Relaxed structures: BaMn2Sb2

Films of BaMn2Sb2 with (101) faces were cut to different thicknesses. Each has the bulk's composition, and bare surfaces. Indices refer to the conventional cell of the ordered crystal (I4/mmm). The in-plane lattice was held at the bulk's, and all atoms relaxed.

BaMn2Sb2 (I4/mmm), spin-polarized, not the ground state, relaxed in PBEsol (GPAW):
{"group": "I4/mmm", "cell": {"a": 4.431, "c": 12.546}, "sites": [["Ba", "2a", 0, 0, 0], ["Mn", "4d", 0, 0.5, 0.25], ["Sb", "4e", 0, 0, 0.3642]]}

BaMn2Sb2 (I4/mmm), spin-polarized, not the ground state, relaxed in PBE (SIESTA):
{"group": "I4/mmm", "cell": {"a": 4.533, "c": 13.267}, "sites": [["Ba", "2a", 0, 0, 0], ["Mn", "4d", 0, 0.5, 0.25], ["Sb", "4e", 0, 0, 0.3661]]}

The (101) surface of BaMn2Sb2 (I4/mmm), 4.2 Å film, spin-polarized, not the ground state, relaxed in PBEsol (GPAW):
5
Lattice="4.4326 0 0 -2.2163 6.6476 0 0 0 16.0535" pbc="T T F"
Sb 2.216 0.772 6.45
Mn 0 1.841 7.218
Ba 2.216 5.161 8.027
Mn 2.216 1.834 8.836
Sb 0 2.903 9.603

The (101) surface of BaMn2Sb2 (I4/mmm), 4.2 Å film, spin-polarized, not the ground state, relaxed in PBE (SIESTA):
5
Lattice="4.533 0 0 -2.2665 7.0112 0 0 0 16.0535" pbc="T T F"
Sb 2.267 0.674 6.496
Mn 0 1.892 7.182
Ba 2.267 5.443 8.027
Mn 2.267 1.984 8.872
Sb 0 3.202 9.557

The (101) surface of BaMn2Sb2 (I4/mmm), 8.4 Å film, spin-polarized, not the ground state, relaxed in PBEsol (GPAW):
10
Lattice="4.4326 0 0 -2.2163 6.6476 0 0 0 20.2377" pbc="T T F"
Sb 2.216 0.92 7.151
Ba 2.216 4.525 7.677
Mn 0 1.387 8.332
Mn 2.216 1.806 9.719
Sb 0 5.862 9.877
Sb 0 2.974 10.361
Mn 0 0.382 10.519
Mn 2.216 0.801 11.906
Ba 2.216 4.311 12.56
Sb 0 1.268 13.086

The (101) surface of BaMn2Sb2 (I4/mmm), 8.4 Å film, spin-polarized, not the ground state, relaxed in PBE (SIESTA) (doubtful):
10
Lattice="4.533 0 0 -2.2665 7.0112 0 0 0 20.2377" pbc="T T F"
Sb 2.267 1.035 6.835
Ba 2.267 4.866 7.671
Mn 0 1.508 8.118
Mn 2.267 1.839 9.618
Sb 0 6.193 9.961
Sb 0 3.126 10.277
Mn 0 0.469 10.62
Mn 2.267 0.8 12.12
Ba 2.267 4.453 12.567
Sb 0 1.273 13.403
